Computed properties of CH2As4 (P1)

CH2As4 was built from CH2N4 (P1) by replacing N by As.

VASP relaxed the cell in r2SCAN+D3(BJ), with PBE PAW potentials (H, C, As), a 520 eV cutoff, Gaussian smearing of 0.1 eV. A copy was also relaxed with the hybrid HSE06+D3 (VASP) and rev-vdW-DF2 (VASP).

Computing times, on virtual CPUs of a shared Intel Xeon server
Method | k-points | One run
r2SCAN+D3(BJ) (VASP) | 8×6×6 | not given
r2SCAN+D3(BJ) (GPAW) | 8×6×6 | 7.3 min on 8 CPUs
rev-vdW-DF2 (VASP) | 8×6×6 | not given
rSCAN (GPAW) | 8×6×6 | 7.4 min on 8 CPUs
HSE06+D3 (VASP) | 4×3×3 | not given
HSE12s (VASP) | 4×3×3 | not given
RPA@r2SCAN (VASP) | n/a | not given
One run is the wall time to compute the 7-atom cell from scratch, at fixed geometry with those k-points, plus any analysis of its bands, orbitals and charges, which differs between methods. Semilocal runs correct the energies, forces and stresses of HSE06+D3 (VASP) and HSE12s (VASP) for a coarse k-mesh, and a single run's time leaves them out. The RPA's time for a cell covers about twenty starts of its program, on the primitive cell and several k-meshes, which count as one run.

An atom moved by 1.5 Å as the cell relaxed, so its bonds may not be those that it was built with. The cell's proportions changed by 144% as it relaxed. The formation energy's elemental references include diamond-cubic C. HSE06+D3 (VASP): In tests on layered crystals, this functional mostly had a layer's own lattice within 1%, but put the layers 2 to 3% too far apart. The HSE06+D3 k-mesh is coarse, which can put its gap about 0.05 eV off.

The crystal is triclinic (P1). Its primitive cell in POSCAR format:
CH2As4
1.0
3.418 1.4125 -0.0722
0.9024 6.8752 -1.0618
-2.1929 -4.2261 6.5722
H C As
2 1 4
Direct
0.4418 0.0167 0.3868
0.9591 0.7984 0.8884
0.0716 0.9654 0.9672
0.7273 0.1821 0.8605
0.1707 0.1675 0.2771
0.1266 0.5133 0.0968
0.4796 0.5004 0.4266

Band gap (eV): r2SCAN+D3(BJ) gives 1.11, HSE06+D3 gives 1.70, rev-vdW-DF2 gives 0.51
Formation energy (eV/atom): r2SCAN+D3(BJ) gives 0.320, rev-vdW-DF2 gives 0.377
Volume per atom (Å³): r2SCAN+D3(BJ) gives 19.03, HSE06+D3 gives 19.99, rev-vdW-DF2 gives 19.09
Bulk modulus (GPa): rev-vdW-DF2 gives 14

In r2SCAN+D3(BJ) the gap is indirect; the valence edge is mainly As p and C p; the conduction edge is mainly As p and As s.

At 0 K, rev-vdW-DF2 finds no imaginary vibration at the zone centre. In r2SCAN+D3(BJ) it is unstable against its elements. The RPA's numerical error is about 5 meV per atom in a crystal with a clear gap and 15 in one without, or at times three times that, so it doesn't resolve smaller differences. In RPA@r2SCAN (VASP), at the r2SCAN+D3(BJ) geometry, this crystal's formation energy from the elements is 0.348 eV/atom.